Crystal record: Ni2CuTe4 (Fd-3m)

This crystal was built from Cr2AgTe4 (Fd-3m) by replacing Cr by Ni, then replacing Ag by Cu.

Method
Structure relaxed by PBEsol in the program Quantum ESPRESSO. Relaxed separately: the machine-learned potential MACE-MPA-0.

Computing times, on virtual CPUs of a shared server
Method | k-points | One run
PBEsol (Quantum ESPRESSO) | 5×5×5 | 3.5 min on 8 CPUs
LAK (VASP) | 5×5×5 | not given
MACE-MPA-0 | n/a | under 1 s on 1 CPU
One run is the wall time to compute the 14-atom cell from scratch, at fixed geometry with those k-points, plus any analysis of its bands, orbitals and charges, which differs between methods.

The density of states is a broadened average over interpolated bands, and can be 20% or more from the value at the Fermi level itself. The properties listed below are for a state with no moment on Ni. The k-mesh alone can make changes of about 3% in the density of states, so its trend here is hardly resolved.

Structure
The crystal is cubic (Fd-3m). Its primitive cell in fractional coordinates:
a, b, c = 7.589, 7.589, 7.589 Å; α, β, γ = 60°, 60°, 60°
Ni 0.625 0.625 0.625
Ni 0.125 0.625 0.625
Ni 0.625 0.625 0.125
Ni 0.625 0.125 0.625
Cu 0.25 0.25 0.25
Cu 0 0 0
Te 0.8418 0.3861 0.3861
Te 0.8639 0.8639 0.8639
Te 0.3861 0.3861 0.8418
Te 0.3861 0.8418 0.3861
Te 0.8639 0.8639 0.4082
Te 0.8639 0.4082 0.8639
Te 0.4082 0.8639 0.8639
Te 0.3861 0.3861 0.3861

Properties
Method | Formation energy (eV/atom) | Volume per atom (Å³) | Bulk modulus (GPa) | Density of states within 0.4 eV of E_F (states/eV per atom)
PBEsol | −0.137 | 22.08 | n/a | 0.63
MACE-MPA-0 | −0.192 | 22.86 | 64 | n/a

It has no band gap in PBEsol, and the states at the Fermi level are mainly Te p and Ni d. In VASP, PBEsol gives a formation energy of −0.186 eV/atom.

Stability
At 0 K, MACE-MPA-0 finds no imaginary vibration at the zone centre.